Relaxed structures: Ni

Films of Ni with (0001) faces were cut to different thicknesses. Each has the bulk's composition, and bare surfaces. The in-plane lattice was held at the bulk's, and all atoms relaxed.

The (0001) surface of Ni (P63/mmc), 4.0 Å film, spin-polarized, relaxed in PBEsol (Quantum ESPRESSO):
2
Lattice="2.4471 0 0 -1.2235 2.1192 0 0 0 15.0071" pbc="T T F"
Ni 0 1.413 6.529
Ni 1.224 0.706 8.478

The (0001) surface of Ni (P63/mmc), 10.0 Å film, spin-polarized, relaxed in PBEsol (Quantum ESPRESSO):
5
Lattice="2.4471 0 0 -1.2235 2.1192 0 0 0 21.0283" pbc="T T F"
Ni 0 1.413 6.525
Ni 1.224 0.706 8.502
Ni 0 1.413 10.514
Ni 1.224 0.706 12.526
Ni 0 1.413 14.503

The (0001) surface of Ni (P63/mmc), 16.1 Å film, spin-polarized, relaxed in PBEsol (Quantum ESPRESSO):
8
Lattice="2.4471 0 0 -1.2235 2.1192 0 0 0 27.0496" pbc="T T F"
Ni 0 1.413 6.521
Ni 1.224 0.706 8.5
Ni 0 1.413 10.508
Ni 1.224 0.706 12.521
Ni 0 1.413 14.528
Ni 1.224 0.706 16.542
Ni 0 1.413 18.55
Ni 1.224 0.706 20.529

The (0001) surface of Ni (P63/mmc), 22.1 Å film, spin-polarized, relaxed in PBEsol (Quantum ESPRESSO):
11
Lattice="2.4471 0 0 -1.2235 2.1192 0 0 0 33.0708" pbc="T T F"
Ni 0 1.413 6.523
Ni 1.224 0.706 8.502
Ni 0 1.413 10.508
Ni 1.224 0.706 12.518
Ni 0 1.413 14.525
Ni 1.224 0.706 16.535
Ni 0 1.413 18.546
Ni 1.224 0.706 20.553
Ni 0 1.413 22.563
Ni 1.224 0.706 24.569
Ni 0 1.413 26.547
